Nb8Ru3IrCo12 (R-3m)

This crystal was derived from Nb2IrCo3 (R-3m) by replacing 75% of the Ir by Ru in an ordered pattern.

VASP relaxed the cell in r2SCAN, with PBE PAW potentials (Co, Nb_sv, Ru_pv, Ir), a 450 eV cutoff, Gaussian smearing of 0.1 eV. A copy was also relaxed with PBEsol (VASP) and the machine-learned potential SevenNet-l3i5.

Computing times, on virtual CPUs of a shared Intel Xeon server
Method | k-points | One run
r2SCAN (VASP) | 5×5×5 | 3.9 min on 16 CPUs
PBEsol (VASP) | 5×5×5 | 2.3 min on 12 CPUs
SevenNet-l3i5 | n/a | 1.8 s on 1 CPU
One run is the wall time to compute the 24-atom cell from scratch, at fixed geometry with those k-points, plus any analysis of its bands, orbitals and charges, which differs between methods.

A machine-learned potential finds that this structure, once disturbed, distorts and gains at least 9 meV per atom. The properties listed below are for a state with no moment on Co. The density of states is a broadened average over interpolated bands, and can be 20% or more from the value at the Fermi level itself. The k-mesh alone can make changes of about 3% in the density of states, so its trend here is hardly resolved.

Property | r2SCAN | PBEsol | SevenNet-l3i5
Formation energy (eV/atom) | −0.048 | −0.189 | −0.187
Volume per atom (Å³) | 13.20 | 12.98 | 13.56
Bulk modulus (GPa) | n/a | n/a | 221
Density of states within 0.4 eV of E_F (states/eV per atom) | 1.40 | 1.46 | n/a

It has no band gap in r2SCAN, and the states at the Fermi level are mainly Co d and Nb d.

At 0 K, SevenNet-l3i5 finds a vibration that is very soft or unstable.

data_Nb8Ru3IrCo12
_symmetry_space_group_name_H-M 'R-3m'
_symmetry_Int_Tables_number 166
_cell_length_a 9.532
_cell_length_b 9.532
_cell_length_c 12.077
_cell_angle_alpha 90
_cell_angle_beta 90
_cell_angle_gamma 120
loop_
_atom_site_label
_atom_site_fract_x
_atom_site_fract_y
_atom_site_fract_z
Co1 0 0.25 0.5
Co2 0.0834 0.1667 0.168
Nb1 0.3331 0.1665 0.0458
Nb2 0 0 0.3787
Ru1 0 0.5 0
Ir1 0 0 0